MoNbS3Se (Pm)

MoNbS3Se was modelled from MoReS3Se (Pm; itself made from MoS2 by substitution) by replacing Re by W, then replacing W by Nb.

Structure relaxed by r2SCAN+rVV10 in our DFT code. Also run on that structure: LDA (VASP). Relaxed separately: rVV10 (our DFT code).

Computing times, on virtual CPUs of a shared Intel Xeon (Granite Rapids) server
Method | k-points | One run
r2SCAN+rVV10 (our DFT code) | 7×11×6 | 2.8 min on 2 CPUs
rVV10 (our DFT code) | 7×11×6 | 2.3 min on 1 CPU
LDA (VASP) | 7×11×6 | not given
r2SCAN (our DFT code) | 7×11×6 | 2.7 min on 1 CPU
One run is the wall time to compute the 6-atom cell from scratch, at fixed geometry with those k-points, plus any analysis of its bands, orbitals and charges, which differs between methods.

The formation energy's elemental references include the S8 molecule. The density of states is a broadened average over interpolated bands, and can be 20% or more from the value at the Fermi level itself.

Monoclinic, Pm (No. 6), with a = 5.722 Å, b = 3.299 Å, c = 6.416 Å, β = 107.0°
S 1a (0.589, 0, 0.752), 1a (0.756, 0, 0.259), 1b (0.244, 1/2, 0.247)
Se 1b (0.074, 1/2, 0.733)
Mo 1a (0.995, 0, 0.006)
Nb 1b (0.511, 1/2, 0.007)

Formation energy (eV/atom): r2SCAN+rVV10 gives −1.102, rVV10 gives −0.978
Volume per atom (Å³): r2SCAN+rVV10 gives 19.30, rVV10 gives 19.81
Density of states at E_F (states/eV per atom): r2SCAN+rVV10 gives 0.42, rVV10 gives 0.52, LDA gives 0.50

It has no band gap in r2SCAN+rVV10, and the states at the Fermi level are mainly Nb d and Mo d. The tight-binding model GFN1-xTB disagrees on the volume per atom, giving 16.79 Å³.